Computed properties of LiYRhBi (F-43m)

This crystal was built from LiYRhSb (F-43m) by replacing Sb by Bi.

Method
We optimised the atoms and lattice with plane-wave r2SCAN in VASP, keeping the symmetry. We then ran the hybrid HSE06 (VASP) on the result.

Computing times, on virtual CPUs of a shared Intel Xeon server
Method | k-points | One run
r2SCAN (VASP) | 8×8×8 | not given
SCAN (GPAW) | 8×8×8 | 2.3 min on 2 CPUs
TM (VASP) | 8×8×8 | not given
r2SCAN50 (VASP) | 5×5×5 | not given
HSE06 (VASP) | 5×5×5 | not given
PBEsol+DMFT (w2dynamics) | 16×16×16 | not given
One run is the wall time to compute the 4-atom cell from scratch, at fixed geometry with those k-points, plus any analysis of its bands, orbitals and charges, which differs between methods. DMFT's k-points and times are for primitive cells, which can have fewer atoms, and one run covers its bands and all the iterations of its loop.

Spin-orbit coupling is left out of the gap, though the crystal holds Bi. A mobility here is the drift mobility that phonons alone allow, with no impurities, defects or alloy disorder; a Hall mobility can be 0.6 to 2 times that. It is from the Boltzmann equation at the r2SCAN geometry, with bands fitted to a separate HSE06 run and spin–orbit coupling added. The phonons and couplings are PBEsol's, as the program for them takes no meta-GGA. The phonons are adjusted to match the speeds of sound and zone-centre vibrations of r2SCAN (VASP), and PBEsol's permittivity is lowered by a rule tuned to measured ones. In tests with r2SCAN the mobility was 0.7 to 1.2 times the highest measured one for the purest crystals (Si, Ge, GaAs and InP). Across 33 crystals this ratio was typically 1.3, as it was with PBEsol, and between 0.8 and 5 in four cases out of five. A change of under about 10% can be numerical.

Structure
Cubic, F-43m (No. 216), with a = 6.743 Å
Li 4a (0, 0, 0)
Y 4c (1/4, 1/4, 1/4)
Rh 4b (0, 0, 1/2)
Bi 4d (1/4, 1/4, 3/4)

Properties
Property | r2SCAN | HSE06
Band gap (eV) | 0.28 | 0.46
Formation energy (eV/atom) | −0.748 | n/a
Volume per atom (Å³) | 19.16 | n/a
Electron mobility at 300 K (mean over directions), in cm²/(V s) | 141.0 | n/a

With a denser mesh of phonons and another sample of states, r2SCAN gives an electron mobility at 300 K (mean over directions) of 129.7 cm²/(V s). r2SCAN50 typically makes a semiconductor's gap 2.2 eV too wide. The hybrid r2SCAN50 in the program VASP disagrees on the band gap, giving 2.10 eV. All-electron PBEsol in the program FLEUR disagrees on the band gap, giving 0.00 eV. Dynamical mean-field theory (PBEsol+DMFT in w2dynamics; U = 4.5 eV and J = 0.67 eV on Rh d) describes the paramagnet at 600 K. Such results depend on U and J. The paramagnet is a semimetal, or has a gap too narrow to survive at this temperature. It has no large unscreened d moment.

Stability
At 0 K, r2SCAN finds no imaginary vibration at the zone centre.